Relaxed structures: InSc3O6

In InSc3O6, a fraction x of the Sc atoms was replaced by Al. Every composition used one cell of 10 atoms with 3 of these sites, and the atoms and the lattice relaxed.

InSc2AlO6 (Cm), unstable to distortion according to a learned potential, relaxed in r2SCAN (VASP):
{"group": "Cm", "cell": {"a": 11.433, "b": 3.116, "c": 6.728, "beta": 104.69}, "sites": [["Al", "2a", 0.3469, 0, 0.6584], ["In", "2a", 0.3631, 0.5, 0.1661], ["O", "2a", 0.0104, 0.5, 0.7831], ["O", "2a", 0.1704, 0, 0.5434], ["O", "2a", 0.2061, 0, 0.1446], ["O", "2a", 0.2924, 0.5, 0.841], ["O", "2a", 0.3483, 0.5, 0.4905], ["O", "2a", 0.4821, 0, 0.2116], ["Sc", "2a", 0.1261, 0, 0.8205], ["Sc", "2a", 0.1541, 0.5, 0.3409]]}

InSc2AlO6 (Cm), unstable to distortion according to a learned potential, relaxed in PBEsol (VASP):
{"group": "Cm", "cell": {"a": 11.434, "b": 3.107, "c": 6.691, "beta": 104.6}, "sites": [["Al", "2a", 0.3466, 0, 0.6602], ["In", "2a", 0.3634, 0.5, 0.1667], ["O", "2a", 0.0114, 0.5, 0.7836], ["O", "2a", 0.1695, 0, 0.5431], ["O", "2a", 0.2058, 0, 0.1442], ["O", "2a", 0.2928, 0.5, 0.8403], ["O", "2a", 0.348, 0.5, 0.49], ["O", "2a", 0.4829, 0, 0.2105], ["Sc", "2a", 0.1256, 0, 0.8208], ["Sc", "2a", 0.1541, 0.5, 0.3406]]}

InScAl2O6 (Cm), unstable to distortion according to a learned potential, relaxed in r2SCAN (VASP):
{"group": "Cm", "cell": {"a": 12.383, "b": 3.019, "c": 6.037, "beta": 117.73}, "sites": [["Al", "2a", 0.1429, 0, 0.8057], ["Al", "2a", 0.1523, 0.5, 0.2898], ["In", "2a", 0.4295, 0.5, 0.3136], ["O", "2a", 0.0251, 0.5, 0.6812], ["O", "2a", 0.1512, 0, 0.5086], ["O", "2a", 0.1587, 0, 0.1108], ["O", "2a", 0.2775, 0.5, 0.9058], ["O", "2a", 0.3215, 0.5, 0.4924], ["O", "2a", 0.482, 0, 0.1399], ["Sc", "2a", 0.3592, 0, 0.7523]]}

InScAl2O6 (Cm), unstable to distortion according to a learned potential, relaxed in PBEsol (VASP):
{"group": "Cm", "cell": {"a": 12.319, "b": 3.022, "c": 6.042, "beta": 117.47}, "sites": [["Al", "2a", 0.3472, 0, 0.7085], ["Al", "2a", 0.3584, 0.5, 0.1956], ["In", "2a", 0.0728, 0, 0.691], ["O", "2a", 0.0185, 0.5, 0.8616], ["O", "2a", 0.1774, 0, 0.5047], ["O", "2a", 0.222, 0, 0.0974], ["O", "2a", 0.3387, 0.5, 0.8865], ["O", "2a", 0.3494, 0.5, 0.4924], ["O", "2a", 0.4753, 0, 0.3149], ["Sc", "2a", 0.1403, 0.5, 0.2475]]}

InAl3O6 (Cm), relaxed in r2SCAN (VASP):
{"group": "Cm", "cell": {"a": 11.203, "b": 2.977, "c": 6.275, "beta": 105.79}, "sites": [["Al", "2a", 0.1122, 0, 0.8151], ["Al", "2a", 0.157, 0.5, 0.3513], ["Al", "2a", 0.3447, 0, 0.675], ["In", "2a", 0.3721, 0.5, 0.1748], ["O", "2a", 0.0189, 0.5, 0.7717], ["O", "2a", 0.1616, 0, 0.5491], ["O", "2a", 0.1924, 0, 0.1226], ["O", "2a", 0.3115, 0.5, 0.8408], ["O", "2a", 0.3304, 0.5, 0.4739], ["O", "2a", 0.4991, 0, 0.2256]]}
